Orthorhombic CaMoN2 from first principles

CaMoN2 was derived from CaTiN2 (Pmmn) by replacing Ti by Mo.

How was it computed?
The geometry is from r2SCAN (VASP, 520 eV cutoff) under symmetry constraints. Single-point runs followed with HLE17 (VASP). Values from PBEsol (VASP) and the machine-learned potential PET-OMat-S follow a separate relaxation.

Computing times, on virtual CPUs of a shared Intel Xeon server
Method | k-points | One run
r2SCAN (VASP) | 9×10×5 | 2.9 min on 2 CPUs
PBEsol (VASP) | 9×10×5 | 2.5 min on 1 CPU
HLE17 (VASP) | 9×10×5 | 40 min on 1 CPU
HSE06 (VASP) | 5×6×3 | 12 min on 16 CPUs
PET-OMat-S | n/a | under 1 s on 1 CPU
One run is the wall time to compute the 8-atom cell from scratch, at fixed geometry with those k-points, plus any analysis of its bands, orbitals and charges, which differs between methods.

HLE17 is the meta-GGA TPSS with its exchange raised by a quarter and its correlation halved, for band gaps. The density of states is a broadened average over interpolated bands, and can be 20% or more from the value at the Fermi level itself.

Where are the atoms?
The crystal is orthorhombic (Pmmn). Its primitive cell in POSCAR format:
CaMoN2
1.0
4.0244 0 0
0 3.1727 0
0 0 8.0053
N Ca Mo
4 2 2
Direct
0 0 0.8462
0.5 0.5 0.1538
0 0.5 0.4039
0.5 0 0.5961
0 0 0.1536
0.5 0.5 0.8464
0 0 0.6162
0.5 0.5 0.3838

What is known of its stability?
At 0 K, PBEsol finds no imaginary vibration at the zone centre.

What does the calculation predict?
Property | r2SCAN | PBEsol | PET-OMat-S | HLE17
Formation energy (eV/atom) | −0.847 | −0.827 | −0.751 | n/a
Volume per atom (Å³) | 12.78 | 12.40 | 12.84 | n/a
Bulk modulus (GPa) | 156 | 161 | 151 | n/a
Density of states at E_F (states/eV per atom) | 0.27 | 0.35 | n/a | 0.35
Shear modulus (GPa) | 89 | 87 | 88 | n/a
Debye temperature from elasticity (K) | 578 | 569 | 576 | n/a
Highest phonon at Γ (cm⁻¹) | n/a | 782 | 887 | n/a

It has no band gap in r2SCAN, and the states at the Fermi level are mainly Mo d and N p.